Tetragonal Y2CdCu3 from first principles

This crystal was built from Y2AgCu3 (P4mm) by replacing Ag by Cd.

Method
The geometry is from r2SCAN (our DFT code, 500 eV cutoff) under symmetry constraints. Values from PBEsol (our DFT code) follow a separate relaxation.

Computing times, on virtual CPUs of a shared AMD EPYC server
Method | k-points | One run
r2SCAN (our DFT code) | 10×10×4 | 87 s on 1 CPU
PBEsol (our DFT code) | 10×10×4 | 52 s on 1 CPU
mBEEF (VASP) | 10×10×4 | not given
LAK (VASP) | 10×10×4 | not given
HSE06 (our DFT code) | 8×8×3 | 61 s on 4 CPUs
HSE03+SOC (our DFT code) | 8×8×3 | 1.9 min on 12 CPUs
One run is the wall time to compute the 6-atom cell from scratch, at fixed geometry with those k-points, plus any analysis of its bands, orbitals and charges, which differs between methods.

The plasma energy is the unscreened one, from the bands' slopes on the Fermi surface, which was sampled on a fine grid of its own, and not on the k-mesh. It is not the plasmon's energy, which is shifted by transitions between bands. Among metals that have been measured, Drude fits to optical data mostly come within 10% of such values for simple and noble metals. They are up to about 40% lower for transition metals and their compounds, and lower still for strongly correlated ones. The mean over directions is a root mean square, and can be far from the value in any one direction: here the values in the basal plane and along c differ by a factor of up to 1.5. The resistivity is only the part that phonons cause in a perfect, ordered crystal, by the Boltzmann equation with harmonic phonons and no thermal expansion. In tests, half of 74 compounds measured 1.1 to 2 times r2SCAN's value, or 1.2 to 2.1 times PBEsol's, in part from their defects. A quarter measured more, carbides often several times as much, and a few about a third less than was computed. The mean over directions is the inverse of the mean conductivity, and is near a polycrystal's value.

Structure
The crystal is tetragonal (P4mm). Its primitive cell in extended XYZ format, in Å:
6
Lattice="3.4715 0 0 0 3.4715 0 0 0 9.4753" pbc="T T T"
Cu 0 0 2.876
Cu 0 0 6.216
Cu 1.736 1.736 1.734
Y 0 0 0.116
Y 1.736 1.736 4.502
Cd 1.736 1.736 7.563

Stability
At 0 K, r2SCAN finds no imaginary vibration in a supercell of 192 atoms.

Properties
Method | Formation energy (eV/atom) | Volume per atom (Å³) | Resistivity from phonons at 300 K (mean over directions), in μΩ cm | Drude plasma energy (mean over directions), in eV
r2SCAN | −0.173 | 19.03 | 21.6 | 3.77
PBEsol | −0.170 | 18.46 | 19.8 | 3.67

It has no band gap in r2SCAN. It has none in HSE06 or HSE03+SOC either.